Crystal record: Pb4HgTeSe4 (I4/m)

Pb4HgTeSe4 was built from Pb4CdTe5 (I4/m; itself made from PbTe by substitution) by replacing 80% of the Te by Se in an ordered pattern, then replacing Cd by Hg.

Method
The geometry is from r2SCAN (our DFT code, 500 eV cutoff) under symmetry constraints. Values from PBEsol (our DFT code) and the machine-learned potential PET-OMAD-S follow a separate relaxation.

Computing times, on virtual CPUs of a shared AMD EPYC server
Method | k-points | One run
r2SCAN (our DFT code) | 6×6×6 | 96 s on 1 CPU
PBEsol (our DFT code) | 6×6×6 | 57 s on 1 CPU
TM (VASP) | 6×6×6 | not given
r2SCAN+SOC (our DFT code) | 6×6×6 | 4.5 min on 8 CPUs
HSE06 (VASP) | 6×6×6 | not given
PET-OMAD-S | n/a | under 1 s on 1 CPU
One run is the wall time to compute the 10-atom cell from scratch, at fixed geometry with those k-points, plus any analysis of its bands, orbitals and charges, which differs between methods. HSE06 (VASP) takes its exact exchange from every second k-point along each axis.

A machine-learned potential finds that this structure, once disturbed, distorts and gains at least 21 meV per atom. The density of states is a broadened average over interpolated bands, and can be 20% or more from the value at the Fermi level itself.

Properties
Property | Method and value
Formation energy (eV/atom) | r2SCAN gives −0.511, PBEsol gives −0.396, PET-OMAD-S gives −0.404
Volume per atom (Å³) | r2SCAN gives 29.39, PBEsol gives 28.25, PET-OMAD-S gives 28.20
Bulk modulus (GPa) | PBEsol gives 52, PET-OMAD-S gives 48
Density of states at E_F (states/eV per atom) | r2SCAN gives 0.13, PBEsol gives 0.18
Shear modulus (GPa) | PBEsol gives 17, PET-OMAD-S gives 16
Debye temperature from elasticity (K) | PBEsol gives 152, PET-OMAD-S gives 150

It has no band gap in r2SCAN. It has none in HSE06 either. The tight-binding model GFN1-xTB disagrees on the Debye temperature from elasticity, giving 235 K.

Stability
At 0 K, r2SCAN finds a vibration that is very soft or unstable, though PBEsol finds no imaginary vibration at the zone centre.

Structure
The crystal is tetragonal, I4/m (No. 87), with a = 9.795 Å, c = 6.127 Å. Its sites are Hg 2b (0, 0, 1/2); Se 8h (0.398, 0.208, 0); Te 2a (0, 0, 0); Pb 8h (0.106, 0.309, 0).